Crystal record: SrCuOS (Pm)

The starting structure is that of CaCuO2 (Cmmm), with half of the O replaced by S and Ca replaced by Sr in one ordered arrangement.

LDA: plane-wave DFT, gave the structure
MACE-MPA-0: machine-learned potential, relaxed for itself

Computing times, on virtual CPUs of a shared Intel Xeon (Granite Rapids) server
Method | k-points | One run
LDA | 7×12×7 | 2.4 min on 1 CPU
r2SCAN | 7×12×7 | 4 min on 2 CPUs
MACE-MPA-0 | n/a | under 1 s on 1 CPU
One run is the wall time to compute the 8-atom cell from scratch, at fixed geometry with those k-points, plus any analysis of its bands, orbitals and charges, which differs between methods.

The density of states is a broadened average over interpolated bands, and can be 20% or more from the value at the Fermi level itself. The formation energy's elemental references include the S8 molecule. The k-mesh alone can make changes of about 3% in the density of states, so its trend here is hardly resolved.

Property | LDA | MACE-MPA-0
Formation energy (eV/atom) | −1.515 | −1.390
Volume per atom (Å³) | 16.70 | 18.02
Density of states at E_F (states/eV per atom) | 0.37 | n/a

It has no band gap in LDA, and the states at the Fermi level are mainly S p and Cu d.

At 0 K, MACE-MPA-0 finds a vibration that is very soft or unstable.

data_SrCuOS
_symmetry_space_group_name_H-M 'Pm'
_symmetry_Int_Tables_number 6
_cell_length_a 6.377
_cell_length_b 3.37
_cell_length_c 6.407
_cell_angle_alpha 90
_cell_angle_beta 103.97
_cell_angle_gamma 90
loop_
_atom_site_label
_atom_site_fract_x
_atom_site_fract_y
_atom_site_fract_z
O1 0.6285 0 0.6198
O2 0.2055 0.5 0.8232
S1 0.8158 0.5 0.21
S2 0.2922 0 0.3023
Cu1 0.501 0.5 0.4689
Cu2 0.0778 0.5 0.0554
Sr1 0.4932 0 0.9317
Sr2 0.9859 0 0.5888